Relaxed structures: TaIrCuAl5

In TaIrCuAl5, every Ta atom was replaced by Ti, Nb or Mo. Each began in the structure of TaIrCuAl5, and the atoms and the lattice relaxed within its symmetry.

TaIrCuAl5 (P3m1), unstable to distortion according to a learned potential, relaxed in PBEsol (GPAW):
{"group": "P3m1", "cell": {"a": 4.188, "c": 8.167}, "sites": [["Al", "1a", 0, 0, 0.0849], ["Al", "1a", 0, 0, 0.4173], ["Al", "1b", "1/3", "2/3", 0.2863], ["Al", "1b", "1/3", "2/3", 0.7195], ["Al", "1c", "2/3", "1/3", 0.914], ["Cu", "1a", 0, 0, 0.7809], ["Ir", "1c", "2/3", "1/3", 0.2265], ["Ta", "1c", "2/3", "1/3", 0.5705]]}

TaIrCuAl5 (P3m1), unstable to distortion according to a learned potential, relaxed in TM (VASP):
{"group": "P3m1", "cell": {"a": 4.17, "c": 8.149}, "sites": [["Al", "1a", 0, 0, 0.0841], ["Al", "1a", 0, 0, 0.414], ["Al", "1b", "1/3", "2/3", 0.2886], ["Al", "1b", "1/3", "2/3", 0.724], ["Al", "1c", "2/3", "1/3", 0.914], ["Cu", "1a", 0, 0, 0.7792], ["Ir", "1c", "2/3", "1/3", 0.226], ["Ta", "1c", "2/3", "1/3", 0.5701]]}

TiIrCuAl5 (P3m1), relaxed in PBEsol (GPAW):
{"group": "P3m1", "cell": {"a": 4.21, "c": 7.98}, "sites": [["Al", "1a", 0, 0, 0.0857], ["Al", "1a", 0, 0, 0.423], ["Al", "1b", "1/3", "2/3", 0.2883], ["Al", "1b", "1/3", "2/3", 0.7166], ["Al", "1c", "2/3", "1/3", 0.9124], ["Cu", "1a", 0, 0, 0.773], ["Ir", "1c", "2/3", "1/3", 0.2314], ["Ti", "1c", "2/3", "1/3", 0.5696]]}

TiIrCuAl5 (P3m1), relaxed in TM (VASP):
{"group": "P3m1", "cell": {"a": 4.194, "c": 7.965}, "sites": [["Al", "1a", 0, 0, 0.085], ["Al", "1a", 0, 0, 0.4203], ["Al", "1b", "1/3", "2/3", 0.2898], ["Al", "1b", "1/3", "2/3", 0.7206], ["Al", "1c", "2/3", "1/3", 0.9128], ["Cu", "1a", 0, 0, 0.7711], ["Ir", "1c", "2/3", "1/3", 0.2306], ["Ti", "1c", "2/3", "1/3", 0.5698]]}

NbIrCuAl5 (P3m1), unstable to distortion according to a learned potential, relaxed in PBEsol (GPAW):
{"group": "P3m1", "cell": {"a": 4.166, "c": 8.242}, "sites": [["Al", "1a", 0, 0, 0.0846], ["Al", "1a", 0, 0, 0.416], ["Al", "1b", "1/3", "2/3", 0.2857], ["Al", "1b", "1/3", "2/3", 0.7218], ["Al", "1c", "2/3", "1/3", 0.9141], ["Cu", "1a", 0, 0, 0.7829], ["Ir", "1c", "2/3", "1/3", 0.2234], ["Nb", "1c", "2/3", "1/3", 0.5714]]}

NbIrCuAl5 (P3m1), unstable to distortion according to a learned potential, relaxed in TM (VASP):
{"group": "P3m1", "cell": {"a": 4.143, "c": 8.257}, "sites": [["Al", "1a", 0, 0, 0.0835], ["Al", "1a", 0, 0, 0.4111], ["Al", "1b", "1/3", "2/3", 0.2861], ["Al", "1b", "1/3", "2/3", 0.7284], ["Al", "1c", "2/3", "1/3", 0.9147], ["Cu", "1a", 0, 0, 0.7827], ["Ir", "1c", "2/3", "1/3", 0.2222], ["Nb", "1c", "2/3", "1/3", 0.5712]]}

MoIrCuAl5 (P3m1), relaxed in PBEsol (GPAW):
{"group": "P3m1", "cell": {"a": 4.2, "c": 7.915}, "sites": [["Al", "1a", 0, 0, 0.0899], ["Al", "1a", 0, 0, 0.4448], ["Al", "1b", "1/3", "2/3", 0.2977], ["Al", "1b", "1/3", "2/3", 0.6885], ["Al", "1c", "2/3", "1/3", 0.9074], ["Cu", "1a", 0, 0, 0.7748], ["Ir", "1c", "2/3", "1/3", 0.226], ["Mo", "1c", "2/3", "1/3", 0.5709]]}

MoIrCuAl5 (P3m1), relaxed in TM (VASP):
{"group": "P3m1", "cell": {"a": 4.188, "c": 7.885}, "sites": [["Al", "1a", 0, 0, 0.0893], ["Al", "1a", 0, 0, 0.4417], ["Al", "1b", "1/3", "2/3", 0.3006], ["Al", "1b", "1/3", "2/3", 0.692], ["Al", "1c", "2/3", "1/3", 0.9077], ["Cu", "1a", 0, 0, 0.7719], ["Ir", "1c", "2/3", "1/3", 0.226], ["Mo", "1c", "2/3", "1/3", 0.5707]]}
